Relaxed structures: Re2SSe3

In Re2SSe3, one Se atom in 18 (site 2 of 3) was replaced by P, Br or Sb. All runs used one cell of 36 atoms, in which the atoms and the lattice relaxed.

Re2SSe3 (P-1), relaxed in r2SCAN+D3(BJ):
{"group": "P-1", "cell": {"a": 6.559, "b": 6.615, "c": 6.696, "alpha": 91.45, "beta": 118.83, "gamma": 104.45}, "sites": [["Re", "2i", 0.0127, 0.0028, 0.2074], ["Re", "2i", 0.4338, 0.0082, 0.1836], ["S", "2i", 0.2386, 0.2725, 0.1092], ["Se", "2i", 0.225, 0.7346, 0.844], ["Se", "2i", 0.2525, 0.1998, 0.6334], ["Se", "2i", 0.2769, 0.7717, 0.3932]]}

Re2SSe3 (P-1), relaxed in rVV10:
{"group": "P-1", "cell": {"a": 6.644, "b": 6.672, "c": 6.815, "alpha": 118.81, "beta": 91.46, "gamma": 104.63}, "sites": [["Re", "2i", 0.0028, 0.0128, 0.2072], ["Re", "2i", 0.008, 0.4335, 0.1831], ["S", "2i", 0.2758, 0.2398, 0.1097], ["Se", "2i", 0.2035, 0.2535, 0.6341], ["Se", "2i", 0.2324, 0.7243, 0.6074], ["Se", "2i", 0.27, 0.7768, 0.1575]]}

Re2SSe3 (P-1), relaxed in r2SCAN+D3(BJ)-ATM:
{"group": "P-1", "cell": {"a": 6.566, "b": 6.689, "c": 6.704, "alpha": 91.45, "beta": 118.84, "gamma": 104.31}, "sites": [["Re", "2i", 0.0127, 0.0029, 0.2073], ["Re", "2i", 0.4338, 0.0083, 0.1837], ["S", "2i", 0.2375, 0.2694, 0.1086], ["Se", "2i", 0.2262, 0.7376, 0.845], ["Se", "2i", 0.2517, 0.1973, 0.6331], ["Se", "2i", 0.2776, 0.7743, 0.3934]]}

P substituting for Se (site 2 of 3) in Re2SSe3 (P-1), 1 in 18, spin-polarized, relaxed in r2SCAN+D3(BJ):
36
Lattice="-1.6603 -4.7166 -6.3217 1.5574 -7.0372 6.264 -8.2302 -1.151 6.2574" pbc="T T T"
S -4.104 -6.189 -1.756
Se -0.91 -6.462 -1.727
Se -2.407 -3.297 -1.446
Re -2.739 -7.086 -0.067
Re -5.574 -6.938 -0.093
Re -0.694 -10.547 -0.03
Re -7.652 -4.802 0.01
Re -1.091 -4.804 0.029
Re -3.926 -4.654 -0.004
P -0.823 -8.261 0.847
Se -7.383 -8.254 1.212
Se -4.061 -2.377 1.259
Se -4.247 -8.439 1.391
Se -0.927 -2.576 1.44
Se -2.521 -11.124 1.628
Se -5.758 -5.255 1.641
S -2.564 -5.555 1.688
S -9.137 -5.537 1.668
S -5.738 -7.351 4.521
Se -2.573 -7.651 4.592
S 0.793 -7.391 4.554
Se -5.807 -1.773 4.601
Se -7.397 -10.343 4.781
Se -4.068 -4.458 4.832
Se -4.279 -10.523 4.983
Se -0.949 -4.66 5.024
Se -7.501 -4.648 4.994
Re -4.413 -8.247 6.233
Re -7.243 -8.096 6.164
Re -0.683 -8.109 6.224
Re -7.636 -2.378 6.248
Re -2.76 -5.963 6.322
Re -5.584 -5.81 6.271
Se -5.959 -9.601 7.671
Se -7.433 -6.429 7.911
S -4.248 -6.698 7.977

P substituting for Se (site 2 of 3) in Re2SSe3 (P-1), 1 in 18, spin-polarized, relaxed in rVV10:
36
Lattice="-1.6922 -4.7999 -6.3448 1.5854 -7.1606 6.2868 -8.3691 -1.1728 6.2762" pbc="T T T"
Se -0.926 -6.58 -1.764
S -4.173 -6.302 -1.782
Se -2.448 -3.355 -1.477
Re -2.784 -7.213 -0.065
Re -5.67 -7.059 -0.094
Re -0.707 -10.727 -0.03
Re -7.784 -4.89 0.007
Re -1.11 -4.891 0.028
Re -3.991 -4.739 -0.004
P -0.84 -8.404 0.864
Se -7.513 -8.399 1.236
Se -4.131 -2.418 1.284
Se -4.322 -8.59 1.42
Se -0.944 -2.62 1.469
Se -2.568 -11.315 1.661
S -2.607 -5.653 1.714
S -9.296 -5.634 1.69
Se -5.857 -5.345 1.674
S -5.84 -7.484 4.517
Se -2.615 -7.791 4.577
S 0.807 -7.517 4.55
Se -5.903 -1.81 4.586
Se -7.521 -10.527 4.767
Se -4.137 -4.538 4.822
Se -4.349 -10.711 4.977
Se -7.627 -4.731 4.987
Se -0.964 -4.744 5.018
Re -7.37 -8.241 6.188
Re -0.693 -8.248 6.246
Re -4.49 -8.392 6.253
Re -2.808 -6.072 6.342
Re -5.678 -5.915 6.292
Re -7.767 -2.418 6.266
Se -6.06 -9.772 7.722
S -4.32 -6.817 8.024
Se -7.561 -6.538 7.966

P substituting for Se (site 2 of 3) in Re2SSe3 (P-1), 1 in 18, spin-polarized, relaxed in r2SCAN+D3(BJ)-ATM:
36
Lattice="-1.6607 -4.7186 -6.3951 1.5582 -7.0474 6.3421 -8.2398 -1.1547 6.3344" pbc="T T T"
S -4.108 -6.195 -1.754
Se -0.912 -6.466 -1.726
Se -2.41 -3.302 -1.444
Re -2.741 -7.093 -0.065
Re -5.579 -6.945 -0.09
Re -0.694 -10.558 -0.025
Re -7.66 -4.806 0.015
Re -1.092 -4.809 0.031
Re -3.93 -4.659 -0.001
P -0.823 -8.269 0.846
Se -7.39 -8.261 1.216
Se -4.065 -2.378 1.261
Se -4.25 -8.445 1.395
Se -0.927 -2.577 1.441
Se -2.522 -11.137 1.633
Se -5.763 -5.262 1.645
S -2.567 -5.561 1.69
S -9.147 -5.542 1.672
S -5.743 -7.362 4.599
S 0.794 -7.402 4.632
Se -2.577 -7.66 4.671
Se -5.814 -1.776 4.677
Se -7.406 -10.359 4.86
Se -4.074 -4.467 4.91
Se -4.284 -10.537 5.064
Se -7.51 -4.656 5.073
Se -0.951 -4.669 5.102
Re -7.251 -8.107 6.242
Re -4.418 -8.257 6.313
Re -0.684 -8.12 6.302
Re -5.591 -5.82 6.35
Re -7.645 -2.383 6.326
Re -2.765 -5.972 6.402
Se -5.966 -9.612 7.751
Se -7.442 -6.441 7.99
S -4.254 -6.707 8.057

Br substituting for Se (site 2 of 3) in Re2SSe3 (P-1), 1 in 18, relaxed in r2SCAN+D3(BJ):
36
Lattice="-1.651 -4.7514 -6.3479 1.5573 -7.0252 6.2385 -8.2594 -1.1201 6.2734" pbc="T T T"
S -4.083 -6.206 -1.787
Se -0.894 -6.495 -1.731
Se -2.41 -3.308 -1.478
Re -0.669 -10.592 -0.102
Re -2.755 -7.079 -0.098
Re -5.553 -6.967 -0.13
Re -7.695 -4.795 -0.015
Re -1.103 -4.804 0.009
Re -3.936 -4.659 -0.035
Se -7.386 -8.266 1.159
Se -4.07 -2.387 1.223
Se -4.26 -8.458 1.345
Br -0.837 -8.272 1.279
Se -0.934 -2.58 1.421
Se -2.525 -11.164 1.56
S -9.156 -5.554 1.649
Se -5.777 -5.277 1.604
S -2.595 -5.543 1.66
S 0.802 -7.366 4.523
S -5.775 -7.338 4.502
Se -2.59 -7.638 4.552
Se -5.828 -1.736 4.607
Se -7.44 -10.323 4.752
Se -4.078 -4.445 4.802
Se -4.302 -10.516 4.938
Se -7.533 -4.618 4.985
Se -0.944 -4.632 4.997
Re -7.237 -8.058 6.14
Re -4.427 -8.229 6.199
Re -0.69 -8.111 6.173
Re -5.605 -5.79 6.248
Re -2.774 -5.948 6.286
Re -7.659 -2.346 6.252
Se -5.945 -9.575 7.631
S -4.253 -6.683 7.944
Se -7.44 -6.384 7.885

Br substituting for Se (site 2 of 3) in Re2SSe3 (P-1), 1 in 18, relaxed in rVV10:
36
Lattice="-1.6812 -4.842 -6.3735 1.5801 -7.1492 6.2577 -8.4045 -1.1413 6.297" pbc="T T T"
Se -0.916 -6.62 -1.769
S -4.161 -6.319 -1.815
Se -2.453 -3.371 -1.509
Re -0.683 -10.794 -0.111
Re -2.811 -7.205 -0.101
Re -5.66 -7.088 -0.131
Re -7.827 -4.892 -0.02
Re -1.123 -4.899 0.007
Re -4.006 -4.745 -0.036
Se -7.519 -8.42 1.185
Br -0.858 -8.423 1.307
Se -4.142 -2.431 1.251
Se -4.339 -8.612 1.371
Se -0.95 -2.629 1.451
Se -2.57 -11.364 1.586
Se -5.881 -5.366 1.638
S -9.315 -5.661 1.67
S -2.641 -5.644 1.683
Se -2.639 -7.777 4.537
S -5.881 -7.468 4.496
S 0.811 -7.501 4.514
Se -5.931 -1.776 4.593
Se -7.577 -10.51 4.743
Se -4.153 -4.521 4.795
Se -4.383 -10.705 4.927
Se -7.666 -4.705 4.98
Se -0.962 -4.715 4.993
Re -4.509 -8.375 6.217
Re -0.706 -8.256 6.191
Re -7.367 -8.197 6.157
Re -2.826 -6.056 6.305
Re -5.703 -5.895 6.27
Re -7.795 -2.392 6.275
Se -6.056 -9.749 7.676
Se -7.573 -6.499 7.942
S -4.328 -6.805 7.991

Br substituting for Se (site 2 of 3) in Re2SSe3 (P-1), 1 in 18, relaxed in r2SCAN+D3(BJ)-ATM:
36
Lattice="-1.6509 -4.7539 -6.4217 1.5595 -7.0372 6.3166 -8.2697 -1.1228 6.3507" pbc="T T T"
S -4.085 -6.214 -1.785
Se -0.893 -6.499 -1.729
Se -2.413 -3.314 -1.477
Re -0.669 -10.606 -0.097
Re -2.756 -7.087 -0.095
Re -5.554 -6.976 -0.128
Re -7.707 -4.797 -0.01
Re -1.105 -4.809 0.012
Re -3.94 -4.665 -0.032
Se -7.392 -8.274 1.161
Se -4.075 -2.388 1.223
Se -4.261 -8.466 1.349
Br -0.834 -8.28 1.281
Se -0.935 -2.58 1.422
Se -2.526 -11.181 1.565
Se -5.783 -5.286 1.606
S -9.167 -5.56 1.653
S -2.598 -5.548 1.663
Se -2.593 -7.648 4.629
S 0.805 -7.378 4.6
S -5.781 -7.349 4.581
Se -5.835 -1.736 4.685
Se -7.449 -10.338 4.832
Se -4.083 -4.455 4.88
Se -4.307 -10.532 5.019
Se -7.542 -4.626 5.065
Se -0.945 -4.642 5.076
Re -7.244 -8.069 6.219
Re -0.69 -8.124 6.25
Re -4.432 -8.241 6.277
Re -5.611 -5.8 6.328
Re -7.669 -2.35 6.329
Re -2.777 -5.958 6.365
Se -5.95 -9.585 7.712
S -4.258 -6.694 8.023
Se -7.448 -6.394 7.965

Sb substituting for Se (site 2 of 3) in Re2SSe3 (P-1), 1 in 18, relaxed in r2SCAN+D3(BJ):
36
Lattice="-1.6416 -4.7506 -6.2653 1.5571 -7.0983 6.2126 -8.2816 -1.1492 6.2329" pbc="T T T"
S -4.13 -6.222 -1.761
Se -0.914 -6.554 -1.657
Se -2.418 -3.332 -1.463
Re -5.598 -6.975 -0.094
Re -0.66 -10.723 -0.025
Re -2.795 -7.082 -0.034
Re -7.68 -4.841 0.014
Re -1.096 -4.828 0.026
Re -3.962 -4.662 -0.023
Se -7.396 -8.315 1.203
Se -4.078 -2.383 1.231
Se -4.276 -8.481 1.387
Sb -0.823 -8.347 1.366
Se -0.928 -2.601 1.413
Se -2.508 -11.268 1.611
Se -5.784 -5.283 1.633
S -9.142 -5.633 1.675
S -2.602 -5.53 1.683
Se -2.581 -7.696 4.528
S 0.789 -7.488 4.468
S -5.763 -7.396 4.466
Se -5.854 -1.776 4.547
Se -7.489 -10.4 4.835
Se -4.081 -4.479 4.777
Se -4.323 -10.592 4.925
Se -7.545 -4.697 4.949
Se -0.915 -4.674 5.07
Re -0.69 -8.201 6.139
Re -7.233 -8.116 6.149
Re -4.424 -8.293 6.166
Re -5.598 -5.843 6.209
Re -7.675 -2.42 6.191
Re -2.767 -5.999 6.257
Se -5.947 -9.659 7.612
S -4.256 -6.737 7.906
Se -7.45 -6.441 7.865

Sb substituting for Se (site 2 of 3) in Re2SSe3 (P-1), 1 in 18, relaxed in rVV10:
36
Lattice="-1.6634 -4.8326 -6.3201 1.5744 -7.2209 6.2679 -8.4062 -1.1719 6.2933" pbc="T T T"
S -4.189 -6.331 -1.787
Se -0.93 -6.663 -1.71
Se -2.457 -3.386 -1.492
Re -5.674 -7.096 -0.09
Re -0.671 -10.899 -0.022
Re -2.819 -7.209 -0.038
Re -7.796 -4.925 0.015
Re -1.115 -4.912 0.023
Re -4.016 -4.749 -0.017
Se -7.503 -8.463 1.236
Se -4.14 -2.427 1.267
Se -4.329 -8.63 1.423
Se -0.94 -2.647 1.443
Sb -0.836 -8.51 1.468
Se -2.548 -11.459 1.653
S -9.273 -5.73 1.708
S -2.633 -5.634 1.713
Se -5.869 -5.373 1.673
Se -2.629 -7.83 4.55
S 0.793 -7.611 4.496
S -5.856 -7.53 4.496
Se -5.94 -1.811 4.568
Se -4.144 -4.557 4.804
Se -7.61 -10.581 4.851
Se -4.392 -10.776 4.954
Se -7.659 -4.777 4.976
Se -0.932 -4.752 5.08
Re -4.499 -8.435 6.226
Re -7.362 -8.258 6.2
Re -0.707 -8.337 6.196
Re -7.792 -2.46 6.248
Re -2.812 -6.104 6.316
Re -5.687 -5.949 6.266
Se -6.054 -9.831 7.698
S -4.325 -6.853 7.993
Se -7.568 -6.558 7.959

Sb substituting for Se (site 2 of 3) in Re2SSe3 (P-1), 1 in 18, relaxed in r2SCAN+D3(BJ)-ATM:
36
Lattice="-1.6427 -4.754 -6.3317 1.5601 -7.109 6.2823 -8.29 -1.1512 6.3007" pbc="T T T"
S -4.132 -6.229 -1.76
Se -0.914 -6.56 -1.655
Se -2.42 -3.337 -1.463
Re -5.602 -6.982 -0.093
Re -0.658 -10.737 -0.02
Re -2.797 -7.089 -0.031
Re -7.687 -4.845 0.017
Re -1.097 -4.832 0.028
Re -3.966 -4.667 -0.022
Se -7.403 -8.324 1.204
Se -4.082 -2.384 1.231
Se -4.28 -8.488 1.39
Sb -0.822 -8.356 1.368
Se -0.928 -2.602 1.413
Se -2.509 -11.285 1.616
Se -5.789 -5.291 1.635
S -9.151 -5.639 1.677
S -2.605 -5.534 1.685
S 0.793 -7.498 4.538
S -5.767 -7.407 4.534
Se -2.582 -7.704 4.596
Se -5.859 -1.777 4.614
Se -4.084 -4.488 4.845
Se -7.495 -10.416 4.906
Se -4.326 -10.606 4.996
Se -7.551 -4.704 5.017
Se -0.914 -4.681 5.144
Re -4.427 -8.303 6.235
Re -0.689 -8.213 6.207
Re -7.239 -8.127 6.219
Re -2.769 -6.007 6.328
Re -5.602 -5.852 6.277
Re -7.682 -2.424 6.258
Se -5.951 -9.67 7.684
Se -7.457 -6.451 7.935
S -4.26 -6.746 7.975
